Relaxed structures: Al4HfZrC5

Biaxial strain was applied to Al4HfZrC5 in the (0001) plane. Positive strain is tensile. The atoms and the rest of the lattice relaxed, so that the only stress is the imposed one.

Al4HfZrC5 (R3m), -1.5% biaxial strain in the (0001) plane, relaxed in r2SCAN (VASP):
{"group": "R3m", "cell": {"a": 3.278, "c": 41.136}, "sites": [["Al", "3a", 0, 0, 0.3108], ["Al", "3a", 0, 0, 0.4109], ["Al", "3a", 0, 0, 0.5889], ["Al", "3a", 0, 0, 0.689], ["C", "3a", 0, 0, 0.2333], ["C", "3a", 0, 0, 0.3638], ["C", "3a", 0, 0, 0.5008], ["C", "3a", 0, 0, 0.6359], ["C", "3a", 0, 0, 0.7662], ["Hf", "3a", 0, 0, 0.8664], ["Zr", "3a", 0, 0, 0.1339]]}

Al4HfZrC5 (R3m), -1.5% biaxial strain in the (0001) plane, relaxed in PBEsol (VASP):
{"group": "R3m", "cell": {"a": 3.271, "c": 41.03}, "sites": [["Al", "3a", 0, 0, 0.3108], ["Al", "3a", 0, 0, 0.4116], ["Al", "3a", 0, 0, 0.5886], ["Al", "3a", 0, 0, 0.6894], ["C", "3a", 0, 0, 0.2332], ["C", "3a", 0, 0, 0.3643], ["C", "3a", 0, 0, 0.4993], ["C", "3a", 0, 0, 0.636], ["C", "3a", 0, 0, 0.7671], ["Hf", "3a", 0, 0, 0.1338], ["Zr", "3a", 0, 0, 0.8659]]}

Al4HfZrC5 (R3m), -0.75% biaxial strain in the (0001) plane, relaxed in r2SCAN (VASP):
{"group": "R3m", "cell": {"a": 3.303, "c": 41.009}, "sites": [["Al", "3a", 0, 0, 0.3108], ["Al", "3a", 0, 0, 0.411], ["Al", "3a", 0, 0, 0.5888], ["Al", "3a", 0, 0, 0.689], ["C", "3a", 0, 0, 0.2333], ["C", "3a", 0, 0, 0.3637], ["C", "3a", 0, 0, 0.5008], ["C", "3a", 0, 0, 0.636], ["C", "3a", 0, 0, 0.7663], ["Hf", "3a", 0, 0, 0.8664], ["Zr", "3a", 0, 0, 0.1339]]}

Al4HfZrC5 (R3m), -0.75% biaxial strain in the (0001) plane, relaxed in PBEsol (VASP):
{"group": "R3m", "cell": {"a": 3.296, "c": 40.891}, "sites": [["Al", "3a", 0, 0, 0.3107], ["Al", "3a", 0, 0, 0.4117], ["Al", "3a", 0, 0, 0.5885], ["Al", "3a", 0, 0, 0.6894], ["C", "3a", 0, 0, 0.2332], ["C", "3a", 0, 0, 0.3642], ["C", "3a", 0, 0, 0.4993], ["C", "3a", 0, 0, 0.636], ["C", "3a", 0, 0, 0.7672], ["Hf", "3a", 0, 0, 0.1339], ["Zr", "3a", 0, 0, 0.8659]]}

Al4HfZrC5 (R3m), +0.75% biaxial strain in the (0001) plane, relaxed in r2SCAN (VASP):
{"group": "R3m", "cell": {"a": 3.353, "c": 40.766}, "sites": [["Al", "3a", 0, 0, 0.3108], ["Al", "3a", 0, 0, 0.411], ["Al", "3a", 0, 0, 0.5888], ["Al", "3a", 0, 0, 0.689], ["C", "3a", 0, 0, 0.2331], ["C", "3a", 0, 0, 0.3636], ["C", "3a", 0, 0, 0.5008], ["C", "3a", 0, 0, 0.6361], ["C", "3a", 0, 0, 0.7664], ["Hf", "3a", 0, 0, 0.8664], ["Zr", "3a", 0, 0, 0.1339]]}

Al4HfZrC5 (R3m), +0.75% biaxial strain in the (0001) plane, relaxed in PBEsol (VASP):
{"group": "R3m", "cell": {"a": 3.346, "c": 40.621}, "sites": [["Al", "3a", 0, 0, 0.3107], ["Al", "3a", 0, 0, 0.4118], ["Al", "3a", 0, 0, 0.5884], ["Al", "3a", 0, 0, 0.6895], ["C", "3a", 0, 0, 0.2331], ["C", "3a", 0, 0, 0.364], ["C", "3a", 0, 0, 0.4993], ["C", "3a", 0, 0, 0.6362], ["C", "3a", 0, 0, 0.7673], ["Hf", "3a", 0, 0, 0.1339], ["Zr", "3a", 0, 0, 0.8659]]}

Al4HfZrC5 (R3m), +1.5% biaxial strain in the (0001) plane, relaxed in r2SCAN (VASP):
{"group": "R3m", "cell": {"a": 3.378, "c": 40.65}, "sites": [["Al", "3a", 0, 0, 0.3108], ["Al", "3a", 0, 0, 0.4111], ["Al", "3a", 0, 0, 0.5887], ["Al", "3a", 0, 0, 0.689], ["C", "3a", 0, 0, 0.2331], ["C", "3a", 0, 0, 0.3636], ["C", "3a", 0, 0, 0.5008], ["C", "3a", 0, 0, 0.6362], ["C", "3a", 0, 0, 0.7665], ["Hf", "3a", 0, 0, 0.8664], ["Zr", "3a", 0, 0, 0.1339]]}

Al4HfZrC5 (R3m), +1.5% biaxial strain in the (0001) plane, relaxed in PBEsol (VASP):
{"group": "R3m", "cell": {"a": 3.371, "c": 40.489}, "sites": [["Al", "3a", 0, 0, 0.3106], ["Al", "3a", 0, 0, 0.4119], ["Al", "3a", 0, 0, 0.5883], ["Al", "3a", 0, 0, 0.6895], ["C", "3a", 0, 0, 0.233], ["C", "3a", 0, 0, 0.364], ["C", "3a", 0, 0, 0.4993], ["C", "3a", 0, 0, 0.6362], ["C", "3a", 0, 0, 0.7674], ["Hf", "3a", 0, 0, 0.1339], ["Zr", "3a", 0, 0, 0.8658]]}

Al4HfZrC5 (R3m), +1.5% biaxial strain in the (0001) plane, other dimensions held, relaxed in r2SCAN (VASP):
{"group": "R3m", "cell": {"a": 3.378, "c": 40.882}, "sites": [["Al", "3a", 0, 0, 0.3108], ["Al", "3a", 0, 0, 0.4111], ["Al", "3a", 0, 0, 0.5887], ["Al", "3a", 0, 0, 0.689], ["C", "3a", 0, 0, 0.233], ["C", "3a", 0, 0, 0.3636], ["C", "3a", 0, 0, 0.5008], ["C", "3a", 0, 0, 0.6361], ["C", "3a", 0, 0, 0.7666], ["Hf", "3a", 0, 0, 0.8663], ["Zr", "3a", 0, 0, 0.134]]}

Al4HfZrC5 (R3m), +1.5% biaxial strain in the (0001) plane, other dimensions held, relaxed in PBEsol (VASP):
{"group": "R3m", "cell": {"a": 3.371, "c": 40.752}, "sites": [["Al", "3a", 0, 0, 0.3106], ["Al", "3a", 0, 0, 0.4119], ["Al", "3a", 0, 0, 0.5883], ["Al", "3a", 0, 0, 0.6895], ["C", "3a", 0, 0, 0.233], ["C", "3a", 0, 0, 0.364], ["C", "3a", 0, 0, 0.4993], ["C", "3a", 0, 0, 0.6362], ["C", "3a", 0, 0, 0.7674], ["Hf", "3a", 0, 0, 0.134], ["Zr", "3a", 0, 0, 0.8658]]}
